Monoclinic CuMoO4 from first principles

This crystal was derived from ZnMoO4 (P2/c) by replacing Zn by Mg, then replacing Mg by Cu.

Method
VASP relaxed the cell in r2SCAN, with PBE PAW potentials (O, Cu, Mo_sv), a 520 eV cutoff, Gaussian smearing of 0.1 eV. That geometry also served for the hybrid HSE06 (VASP). A copy was also relaxed with PBEsol (VASP).

Computing times, on virtual CPUs of a shared Intel Xeon server
Method | k-points | One run
r2SCAN (VASP) | 7×5×6 | not given
PBEsol (VASP) | 7×5×6 | not given
HSE06 (VASP) | 4×3×4 | not given
PBEsol+DMFT (w2dynamics) | 8×8×6 | 12 min on 8 CPUs
One run is the wall time to compute the 12-atom cell from scratch, at fixed geometry with those k-points, plus any analysis of its bands, orbitals and charges, which differs between methods. DMFT's k-points and times are for primitive cells, which can have fewer atoms, and one run covers its bands and all the iterations of its loop.

A machine-learned potential finds that this structure, once disturbed, distorts and gains at least 19 meV per atom. Optical values are for the mean permittivity over polarisations, from direct transitions, broadened by 0.1 eV or more, and lack excitons, local fields and phonons. They have a k-mesh of their own (10×8×8), which can leave them a few per cent off. Free electrons have Gaussian fillings of 0.2 eV here, and an assumed damping of 0.1 eV. In tests on transparent crystals, the index at 589 nm was typically 11% too high in PBEsol and 6% too high in r2SCAN. In tests on known metals, the reflectance of orange or red light was typically 5 points off, but up to 30 in coloured ones such as copper and gold. Where d or f shells are partly filled, semilocal DFT can put their empty levels several eV too low, or make an insulator a metal, and the spectrum is then far off. The spins were started parallel, and another order may lie lower.

Structure
The crystal is monoclinic, P2/c (No. 13), with a = 4.628 Å, b = 5.804 Å, c = 4.826 Å, β = 91.9°. Its sites are O 4g (0.239, 0.132, 0.079), 4g (0.282, 0.607, 0.059); Cu 2e (0, 0.172, 3/4); Mo 2f (1/2, 0.317, 1/4).

Properties
Property | Method and value
Band gap (eV) | r2SCAN gives 0.08, HSE06 gives 2.06, PBEsol gives 0.00
Formation energy (eV/atom) | r2SCAN gives −1.672, PBEsol gives −1.531
Spin moment per atom (μB) | r2SCAN gives 0.17, HSE06 gives 0.17, PBEsol gives 0.16
Volume per atom (Å³) | r2SCAN gives 10.80, PBEsol gives 10.52
Reflectance at 589 nm (%) | r2SCAN gives 25.9, PBEsol gives 32.0
Refractive index at 589 nm | r2SCAN gives 3.04, PBEsol gives 3.35

The r2SCAN gap is so narrow that the bands may be crossed or inverted. Local-orbital AM05 in the program SIESTA disagrees on the spin moment per atom, giving 0.00 μB. Dynamical mean-field theory (PBEsol+DMFT in w2dynamics; U = 9.4 eV and J = 0.98 eV on Cu d; a static U of 8 eV on O p) describes the paramagnet at 600 K. Such results depend on U and J, and a gap is typically 0.6 eV off. The paramagnet is an insulator, whose states are 41% Cu d just below the gap and 35% just above. It has a gap of about 2.0 eV and unscreened d moments of up to 0.9 μB.

Experiment
A sample of this composition has been made, with a cell that fits P-1 (Tali et al., 1991).

Stability
At 0 K, the machine-learned potential SevenNet-l3i5 finds it unstable against strain.